Relaxed structures: W3MoS2Se6

One point defect at a time was put into W3MoS2Se6: Se vacancy (site 3 of 6); Mo-on-W antisite (site 3 of 3). The perfect cell has 36 atoms. Its lattice was held, and the atoms relaxed.

A neutral Se vacancy (site 3 of 6) in W3MoS2Se6 (P3m1), 36-atom cell, relaxed in PBE+D3(BJ) (GPAW):
{"group": "P31m", "cell": {"a": 5.617, "c": 25.182}, "sites": [["Mo", "3c", 0, 0.3333, 0.877], ["S", "1a", 0, 0, 0.9374], ["S", "2b", "1/3", "2/3", 0.9374], ["S", "3c", 0, 0.3333, 0.6919], ["Se", "1a", 0, 0, 0.4443], ["Se", "1a", 0, 0, 0.8096], ["Se", "2b", "1/3", "2/3", 0.3079], ["Se", "2b", "1/3", "2/3", 0.4407], ["Se", "2b", "1/3", "2/3", 0.8096], ["Se", "3c", 0, 0.3325, 0.1892], ["Se", "3c", 0, 0.3335, 0.5631], ["Se", "3c", 0, 0.3336, 0.0542], ["W", "1a", 0, 0, 0.1216], ["W", "1a", 0, 0, 0.631], ["W", "2b", "1/3", "2/3", 0.1218], ["W", "2b", "1/3", "2/3", 0.6311], ["W", "3c", 0, 0.3185, 0.3748]]}

A neutral Mo-on-W antisite (site 3 of 3) in W3MoS2Se6 (P3m1), 36-atom cell, relaxed in PBE+D3(BJ) (GPAW):
{"group": "P31m", "cell": {"a": 5.617, "c": 25.182}, "sites": [["Mo", "1a", 0, 0, 0.6307], ["Mo", "3c", 0, 0.3333, 0.8766], ["S", "1a", 0, 0, 0.937], ["S", "2b", "1/3", "2/3", 0.937], ["S", "3c", 0, 0.334, 0.6916], ["Se", "1a", 0, 0, 0.3084], ["Se", "1a", 0, 0, 0.4433], ["Se", "1a", 0, 0, 0.8091], ["Se", "2b", "1/3", "2/3", 0.3084], ["Se", "2b", "1/3", "2/3", 0.4433], ["Se", "2b", "1/3", "2/3", 0.8091], ["Se", "3c", 0, 0.3332, 0.5632], ["Se", "3c", 0, "1/3", 0.1888], ["Se", "3c", 0, 0.3333, 0.0539], ["W", "1a", 0, 0, 0.1214], ["W", "2b", "1/3", "2/3", 0.1214], ["W", "2b", "1/3", "2/3", 0.631], ["W", "3c", 0, 0.3333, 0.3759]]}
